Tetragonal Gd3Hg4Ge from first principles

The starting structure is that of Ce3In4Ge (I4/mcm), with Ce replaced by Gd, and In replaced by Hg.

Method
VASP relaxed the atoms and the lattice in PBE+U, with PBE PAW potentials (Ge_d, Gd, Hg), a 520 eV cutoff, Gaussian smearing of 0.1 eV, U = 6 eV on Gd f and 5×5×5 k-points along the computed cell's own vectors. The spins are collinear and spin–orbit coupling is left out, so no moment has an orbital part. An atom's moment is the part within a sphere round it, so the atoms' moments needn't add up to the cell's. In a test, a search of spin orders like the one below ended with antiparallel spins for three in four known antiferromagnets, and with parallel ones for seven in eight ferromagnets.

Computing times, on virtual CPUs of a shared Intel Xeon server
Method | k-points | Work | Runs | Total CPU time
PBE+U (VASP) | 5×5×5 | 1 cell of 16 atoms, relaxed | 5 | 19 h
A total includes any relaxation, mostly from another method's geometry, and further runs for band edges, spin states, other properties or references, whose cells and meshes can differ.

The PBE+U formation energy is against the pure elements, each relaxed by the same method, and has no fitted corrections. In a test on known compounds, such values lay typically 0.05 eV per atom from measured enthalpies, and over 0.18 in one case of ten. It doesn't show whether the crystal is stable against other compounds.

Structure
The crystal is tetragonal, I4/mcm (No. 140), with a = 8.165 Å, c = 12.177 Å. These and the sites are of the conventional cell, and the computed one has 16 atoms.

Element | Site | Position | Spin moment in PBE+U (μB)
Ge | 4c | 0, 0, 0 | −0.03
Gd | 8h | 0.3359, 0.1641, 0 | 6.96
Gd | 4a | 0, 0, 1/4 | 7.00
Hg | 16l | 0.1431, 0.3569, 0.1704 | 0.02

Results
Property | Method and value
Net spin moment of the 16-atom cell | PBE+U gives 44.77 μB
Formation energy | PBE+U gives −0.481 eV/atom
Volume | PBE+U gives 25.37 Å³ per atom

In PBE+U the state given has parallel spins, and no gap or one of under 0.1 eV. Its spins started with sizes of 7 μB on Gd. The crystal was first relaxed from a start with parallel spins, and two other patterns of signs were then tried at that geometry. The first state is the one given. The nearest other had antiparallel spins that don't cancel, with a net moment of 29.85 μB for this cell, and lay 11 meV per atom of Gd above it. An order that wasn't tried may lie lower. The relaxation kept the symmetry of the atoms and their starting spins. Any distortions of under 0.02 Å were then averaged out.